Relaxed structures: ScInN2

One point defect at a time was put into ScInN2: N vacancy (site 2 of 2); Sc interstitial. The perfect cell has 32 atoms. Its lattice was held, and the atoms relaxed.

A neutral N vacancy (site 2 of 2) in ScInN2 (Pmc21), 32-atom cell, spin-polarized, relaxed in r2SCAN:
31
Lattice="0 6.1155 5.5036 0 -6.1155 5.5036 7.0978 0 5.5036" pbc="T T T"
Sc 1.774 1.054 2.722
N 1.727 0.949 4.82
N 3.576 -2.004 4.908
In 3.643 1.9 5.427
Sc 1.774 -1.043 5.472
Sc 5.323 -1.014 5.459
N 5.323 -0.937 7.529
N 1.777 -0.946 7.58
N 3.558 2.018 7.65
N 7.089 2.018 7.65
N 1.772 5.17 7.58
N 3.564 -4.069 7.663
In 0.01 -2.019 8.221
Sc 1.775 1.054 8.226
In 3.539 4.096 8.221
In 3.553 -1.988 8.256
In 7.094 -1.988 8.256
Sc 5.323 1.05 8.253
N 1.821 0.949 10.324
N 3.559 -2.055 10.442
N 7.088 -2.055 10.442
N 5.323 0.93 10.357
N 7.071 4.111 10.412
In 7.004 -4.216 10.931
Sc 5.323 -1.059 11.026
Sc 1.775 -1.043 10.975
In 3.553 2.027 10.981
In 7.093 2.027 10.981
N 5.323 -0.897 13.16
N 7.083 2.047 13.167
Sc 5.323 1.102 13.705

A neutral N vacancy (site 2 of 2) in ScInN2 (Pmc21), 32-atom cell, spin-polarized, relaxed in PBEsol:
31
Lattice="0 6.0944 5.4691 0 -6.0944 5.4691 7.0737 0 5.4691" pbc="T T T"
Sc 1.769 1.053 2.703
N 1.735 0.939 4.79
N 3.563 -1.999 4.883
Sc 1.771 -1.042 5.435
Sc 5.305 -1.015 5.414
In 3.641 1.892 5.388
In 0.001 2.013 5.44
N 1.771 -0.935 7.53
N 5.305 -0.925 7.472
N 1.766 5.16 7.53
N 3.548 -4.051 7.625
N 3.549 2.007 7.606
N 7.062 2.007 7.606
In 0.011 -2.01 8.166
In 3.543 -1.973 8.203
In 7.068 -1.973 8.203
Sc 5.305 1.045 8.205
Sc 1.768 1.053 8.172
In 3.526 4.084 8.166
N 1.802 0.939 10.259
N 5.305 0.915 10.299
N 3.547 -2.048 10.384
N 7.064 -2.048 10.384
N 7.047 4.096 10.352
In 6.97 -4.203 10.858
Sc 1.766 -1.042 10.904
In 3.536 2.012 10.91
Sc 5.305 -1.06 10.962
N 5.305 -0.889 13.081
N 7.062 2.044 13.094
Sc 5.305 1.103 13.607

A neutral Sc interstitial in ScInN2 (Pmc21), 32-atom cell, relaxed in r2SCAN:
33
Lattice="0 6.1155 5.5036 0 -6.1155 5.5036 7.0978 0 5.5036" pbc="T T T"
Sc 1.842 0.891 2.817
In 0.704 -2.663 3.972
N 3.359 -2.007 4.85
N 0.004 4.15 4.905
Sc 5.164 -0.938 4.961
N 1.844 0.849 4.969
In 3.575 2.073 5.439
N 0.025 -2.17 5.916
Sc 1.86 -0.998 5.884
Sc 0.016 4.24 7.023
N 1.839 5.379 7.026
N 5.301 -0.872 7.157
N 3.455 -4.057 7.644
N 3.595 2.08 7.61
N 1.911 -0.86 7.994
Sc 1.729 1.214 8.012
N 7.056 1.831 8.122
In 3.321 4.156 8.107
In 0.003 -2.071 8.16
In 3.792 -2.022 8.204
Sc 5.174 0.883 8.305
N 1.584 1.317 10.119
N 5.339 -4.988 10.182
N 3.678 -1.991 10.364
Sc 1.893 -0.842 10.422
N 5.157 0.807 10.411
In 7.037 1.885 10.66
In 3.462 2.041 10.982
Sc 5.305 -1.091 11.266
In 6.975 -4.516 11.469
N 7.026 2.114 12.861
N 5.223 -0.899 13.424
Sc 5.318 1.182 13.61

A neutral Sc interstitial in ScInN2 (Pmc21), 32-atom cell, relaxed in PBEsol:
33
Lattice="0 6.0944 5.4691 0 -6.0944 5.4691 7.0737 0 5.4691" pbc="T T T"
Sc 1.846 0.883 2.838
In 0.655 -2.714 3.917
N 3.377 -2.007 4.847
Sc 5.152 -0.918 4.906
N 0.009 4.155 4.876
N 1.841 0.845 5.001
In 3.584 2.075 5.404
Sc 1.821 -1.044 5.81
Sc 0.028 4.284 6.967
N 1.843 5.398 6.966
N 5.294 -0.834 7.115
N 3.433 -4.041 7.608
N 3.604 2.085 7.572
N 1.888 -0.871 7.909
Sc 1.742 1.195 7.892
In 3.781 -2.002 8.125
N 7.045 1.814 8.113
In 3.284 4.148 8.081
Sc 5.161 0.888 8.286
N 1.591 1.306 9.997
N 5.332 -4.954 10.09
N 3.655 -1.975 10.285
Sc 1.886 -0.828 10.321
N 5.15 0.795 10.392
In 7.015 1.899 10.61
In 3.438 2.019 10.915
Sc 5.271 -1.109 11.219
N 7.056 -2.215 11.342
In 6.974 -4.574 11.413
N 7.01 2.168 12.822
N 5.197 -0.891 13.362
Sc 5.298 1.187 13.502
In 7.068 -2.079 13.571
